Relaxed structures: BaSrPdAg

In BaSrPdAg, one Ag atom in 8 was replaced by Ni or Cd. All runs used one cell of 32 atoms, in which the atoms and the lattice relaxed.

BaSrPdAg (F-43m), relaxed in PBEsol:
{"group": "F-43m", "cell": {"a": 7.643}, "sites": [["Ag", "4c", 0.25, 0.25, 0.25], ["Ba", "4a", 0, 0, 0], ["Pd", "4d", 0.25, 0.25, 0.75], ["Sr", "4b", 0, 0, 0.5]]}

Ni substituting for Ag in BaSrPdAg (F-43m), 1 in 8, relaxed in r2SCAN:
{"group": "F-43m", "cell": {"a": 15.49}, "sites": [["Ag", "4b", 0, 0, 0.5], ["Ag", "24g", 0.001, 0.25, 0.25], ["Ba", "16e", 0.1202, 0.1202, 0.1202], ["Ba", "16e", 0.1255, 0.1255, 0.6255], ["Ni", "4a", 0, 0, 0], ["Pd", "4c", 0.25, 0.25, 0.25], ["Pd", "4d", 0.25, 0.25, 0.75], ["Pd", "24f", 0, 0, 0.2516], ["Sr", "16e", 0.1224, 0.1224, 0.8776], ["Sr", "16e", 0.1264, 0.1264, 0.3736]]}

Ni substituting for Ag in BaSrPdAg (F-43m), 1 in 8, relaxed in PBEsol:
{"group": "F-43m", "cell": {"a": 15.215}, "sites": [["Ag", "4b", 0, 0, 0.5], ["Ag", "24g", 0.0011, 0.25, 0.25], ["Ba", "16e", 0.1202, 0.1202, 0.1202], ["Ba", "16e", 0.1255, 0.1255, 0.6255], ["Ni", "4a", 0, 0, 0], ["Pd", "4c", 0.25, 0.25, 0.25], ["Pd", "4d", 0.25, 0.25, 0.75], ["Pd", "24f", 0, 0, 0.2518], ["Sr", "16e", 0.1226, 0.1226, 0.8774], ["Sr", "16e", 0.1263, 0.1263, 0.3737]]}

Cd substituting for Ag in BaSrPdAg (F-43m), 1 in 8, relaxed in r2SCAN:
{"group": "F-43m", "cell": {"a": 15.593}, "sites": [["Ag", "4b", 0, 0, 0.5], ["Ag", "24g", 0, 0.25, 0.25], ["Ba", "16e", 0.1245, 0.1245, 0.6245], ["Ba", "16e", 0.1265, 0.1265, 0.1265], ["Cd", "4a", 0, 0, 0], ["Pd", "4c", 0.25, 0.25, 0.25], ["Pd", "4d", 0.25, 0.25, 0.75], ["Pd", "24f", 0, 0, 0.2469], ["Sr", "16e", 0.1244, 0.1244, 0.3756], ["Sr", "16e", 0.1264, 0.1264, 0.8736]]}

Cd substituting for Ag in BaSrPdAg (F-43m), 1 in 8, relaxed in PBEsol:
{"group": "F-43m", "cell": {"a": 15.314}, "sites": [["Ag", "4b", 0, 0, 0.5], ["Ag", "24g", 0.0001, 0.25, 0.75], ["Ba", "16e", 0.1245, 0.1245, 0.6245], ["Ba", "16e", 0.1267, 0.1267, 0.1267], ["Cd", "4a", 0, 0, 0], ["Pd", "4c", 0.25, 0.25, 0.25], ["Pd", "4d", 0.25, 0.25, 0.75], ["Pd", "24f", 0, 0, 0.2467], ["Sr", "16e", 0.1245, 0.1245, 0.3755], ["Sr", "16e", 0.1267, 0.1267, 0.8733]]}
